Relaxed structures: Ge2Si

Biaxial strain was applied to Ge2Si in the (0001) plane. Positive strain is tensile. Indices refer to the conventional cell of the ordered crystal (P-3m1). On the cubic axes of the simpler crystal in which Si and Ge aren't told apart, (0001) is of the type {111}. The atoms and the rest of the lattice relaxed, so that the only stress is the imposed one.

Ge2Si (P-3m1), relaxed in MS2 (GPAW):
{"group": "P-3m1", "cell": {"a": 3.951, "c": 9.686}, "sites": [["Ge", "2c", 0, 0, 0.1263], ["Ge", "2d", "1/3", "2/3", 0.2136], ["Si", "2d", "1/3", "2/3", 0.4622]]}

Ge2Si (P-3m1), -1.5% biaxial strain in the (0001) plane, relaxed in r2SCAN (VASP):
{"group": "P-3m1", "cell": {"a": 3.894, "c": 9.73}, "sites": [["Ge", "2c", 0, 0, 0.1255], ["Ge", "2d", "1/3", "2/3", 0.2144], ["Si", "2d", "1/3", "2/3", 0.4612]]}

Ge2Si (P-3m1), -1.5% biaxial strain in the (0001) plane, relaxed in PBEsol (Quantum ESPRESSO):
{"group": "P-3m1", "cell": {"a": 3.891, "c": 9.727}, "sites": [["Ge", "2c", 0, 0, 0.1255], ["Ge", "2d", "1/3", "2/3", 0.2147], ["Si", "2d", "1/3", "2/3", 0.4613]]}

Ge2Si (P-3m1), -1.5% biaxial strain in the (0001) plane, relaxed in MS2 (GPAW):
{"group": "P-3m1", "cell": {"a": 3.892, "c": 9.745}, "sites": [["Ge", "2c", 0, 0, 0.1253], ["Ge", "2d", "1/3", "2/3", 0.2147], ["Si", "2d", "1/3", "2/3", 0.4615]]}

Ge2Si (P-3m1), -0.75% biaxial strain in the (0001) plane, relaxed in r2SCAN (VASP):
{"group": "P-3m1", "cell": {"a": 3.923, "c": 9.702}, "sites": [["Ge", "2c", 0, 0, 0.126], ["Ge", "2d", "1/3", "2/3", 0.214], ["Si", "2d", "1/3", "2/3", 0.4616]]}

Ge2Si (P-3m1), -0.75% biaxial strain in the (0001) plane, relaxed in PBEsol (Quantum ESPRESSO):
{"group": "P-3m1", "cell": {"a": 3.921, "c": 9.697}, "sites": [["Ge", "2c", 0, 0, 0.126], ["Ge", "2d", "1/3", "2/3", 0.2142], ["Si", "2d", "1/3", "2/3", 0.4617]]}

Ge2Si (P-3m1), -0.75% biaxial strain in the (0001) plane, relaxed in MS2 (GPAW):
{"group": "P-3m1", "cell": {"a": 3.921, "c": 9.715}, "sites": [["Ge", "2c", 0, 0, 0.1258], ["Ge", "2d", "1/3", "2/3", 0.2141], ["Si", "2d", "1/3", "2/3", 0.4619]]}

Ge2Si (P-3m1), +0.75% biaxial strain in the (0001) plane, relaxed in r2SCAN (VASP):
{"group": "P-3m1", "cell": {"a": 3.983, "c": 9.651}, "sites": [["Ge", "2c", 0, 0, 0.1269], ["Ge", "2d", "1/3", "2/3", 0.2131], ["Si", "2d", "1/3", "2/3", 0.4623]]}

Ge2Si (P-3m1), +0.75% biaxial strain in the (0001) plane, relaxed in PBEsol (Quantum ESPRESSO):
{"group": "P-3m1", "cell": {"a": 3.98, "c": 9.64}, "sites": [["Ge", "2c", 0, 0, 0.127], ["Ge", "2d", "1/3", "2/3", 0.2132], ["Si", "2d", "1/3", "2/3", 0.4626]]}

Ge2Si (P-3m1), +0.75% biaxial strain in the (0001) plane, relaxed in MS2 (GPAW):
{"group": "P-3m1", "cell": {"a": 3.98, "c": 9.658}, "sites": [["Ge", "2c", 0, 0, 0.1268], ["Ge", "2d", "1/3", "2/3", 0.2131], ["Si", "2d", "1/3", "2/3", 0.4626]]}

Ge2Si (P-3m1), +1.5% biaxial strain in the (0001) plane, relaxed in r2SCAN (VASP):
{"group": "P-3m1", "cell": {"a": 4.012, "c": 9.63}, "sites": [["Ge", "2c", 0, 0, 0.1273], ["Ge", "2d", "1/3", "2/3", 0.2127], ["Si", "2d", "1/3", "2/3", 0.4626]]}

Ge2Si (P-3m1), +1.5% biaxial strain in the (0001) plane, relaxed in PBEsol (Quantum ESPRESSO):
{"group": "P-3m1", "cell": {"a": 4.01, "c": 9.613}, "sites": [["Ge", "2c", 0, 0, 0.1274], ["Ge", "2d", "1/3", "2/3", 0.2127], ["Si", "2d", "1/3", "2/3", 0.4629]]}

Ge2Si (P-3m1), +1.5% biaxial strain in the (0001) plane, relaxed in MS2 (GPAW):
{"group": "P-3m1", "cell": {"a": 4.01, "c": 9.631}, "sites": [["Ge", "2c", 0, 0, 0.1272], ["Ge", "2d", "1/3", "2/3", 0.2126], ["Si", "2d", "1/3", "2/3", 0.4629]]}

Ge2Si (P-3m1), +1.5% biaxial strain in the (0001) plane, other dimensions held, relaxed in r2SCAN (VASP):
{"group": "P-3m1", "cell": {"a": 4.012, "c": 9.677}, "sites": [["Ge", "2c", 0, 0, 0.1271], ["Ge", "2d", "1/3", "2/3", 0.2129], ["Si", "2d", "1/3", "2/3", 0.4624]]}

Ge2Si (P-3m1), +1.5% biaxial strain in the (0001) plane, other dimensions held, relaxed in PBEsol (Quantum ESPRESSO):
{"group": "P-3m1", "cell": {"a": 4.01, "c": 9.668}, "sites": [["Ge", "2c", 0, 0, 0.1272], ["Ge", "2d", "1/3", "2/3", 0.213], ["Si", "2d", "1/3", "2/3", 0.4626]]}

Ge2Si (P-3m1), +1.5% biaxial strain in the (0001) plane, other dimensions held, relaxed in MS2 (GPAW):
{"group": "P-3m1", "cell": {"a": 4.01, "c": 9.686}, "sites": [["Ge", "2c", 0, 0, 0.127], ["Ge", "2d", "1/3", "2/3", 0.2129], ["Si", "2d", "1/3", "2/3", 0.4627]]}
